Relaxed structures: MgZn5O6

In MgZn5O6, a fraction x of the Zn atoms was replaced by Cd. Every composition used one cell of 12 atoms with 5 of these sites, and the atoms and the lattice relaxed.

MgZn2Cd3O6 (P3m1), relaxed in PBE:
{"group": "P3m1", "cell": {"a": 3.434, "c": 17.029}, "sites": [["Cd", "1c", "2/3", "1/3", 0.3305], ["Cd", "1c", "2/3", "1/3", 0.6635], ["Cd", "1c", "2/3", "1/3", 0.9971], ["Mg", "1a", 0, 0, 0.5], ["O", "1a", 0, 0, 0.0503], ["O", "1a", 0, 0, 0.3844], ["O", "1a", 0, 0, 0.7168], ["O", "1c", "2/3", "1/3", 0.1996], ["O", "1c", "2/3", "1/3", 0.5329], ["O", "1c", "2/3", "1/3", 0.8662], ["Zn", "1a", 0, 0, 0.1657], ["Zn", "1a", 0, 0, 0.8324]]}

MgCd5O6 (P3m1), relaxed in PBE:
{"group": "P3m1", "cell": {"a": 3.59, "c": 17.358}, "sites": [["Cd", "1a", 0, 0, 0.1712], ["Cd", "1a", 0, 0, 0.828], ["Cd", "1c", "2/3", "1/3", 0.3428], ["Cd", "1c", "2/3", "1/3", 0.6562], ["Cd", "1c", "2/3", "1/3", 0.9996], ["Mg", "1a", 0, 0, 0.4997], ["O", "1a", 0, 0, 0.0429], ["O", "1a", 0, 0, 0.3861], ["O", "1a", 0, 0, 0.6997], ["O", "1c", "2/3", "1/3", 0.2145], ["O", "1c", "2/3", "1/3", 0.5274], ["O", "1c", "2/3", "1/3", 0.8713]]}
